Relaxed structures: LiAg2In

Films of LiAg2In with (110) faces were cut to different thicknesses. Each has the bulk's composition, and bare surfaces. The in-plane lattice was held at the bulk's, and all atoms relaxed.

The (110) surface of LiAg2In (Fm-3m), 4.7 Å film, relaxed in PBE (GPAW):
8
Lattice="6.636 0 0 0 4.6924 0 0 0 15.3513" pbc="T T F"
Li 0 2.346 6.26
In 3.318 2.346 6.293
Ag 1.743 0 6.751
Ag 4.893 0 6.751
Ag 1.575 2.346 8.6
Ag 5.061 2.346 8.6
In 0 0 9.058
Li 3.318 0 9.091

The (110) surface of LiAg2In (Fm-3m), 7.1 Å film, relaxed in PBE (GPAW) (doubtful: the cell's symmetry or starting geometry may have kept it from a lower structure):
12
Lattice="6.636 0 0 0 4.6924 0 0 0 17.7027" pbc="T T F"
In 3.318 2.346 6.351
Ag 1.712 0 6.607
Ag 4.924 0 6.607
Li 0 2.346 6.585
In 0 0 8.851
Li 3.318 0 8.851
Ag 1.75 2.346 8.851
Ag 4.886 2.346 8.851
Ag 1.712 0 11.095
Ag 4.924 0 11.095
Li 0 2.346 11.117
In 3.318 2.346 11.351

The (110) surface of LiAg2In (Fm-3m), 9.4 Å film, relaxed in PBE (GPAW):
16
Lattice="6.636 0 0 0 4.6924 0 0 0 20.054" pbc="T T F"
In 3.318 2.346 6.117
Li 0 2.346 6.486
Ag 1.85 0 6.76
Ag 4.787 0 6.76
Ag 1.746 2.346 8.649
Ag 4.89 2.346 8.649
In 0 0 8.928
Li 3.318 0 9.164
Li 0 2.346 10.89
In 3.318 2.346 11.126
Ag 1.572 0 11.405
Ag 5.064 0 11.405
Ag 1.468 2.346 13.294
Ag 5.168 2.346 13.294
Li 3.318 0 13.568
In 0 0 13.937
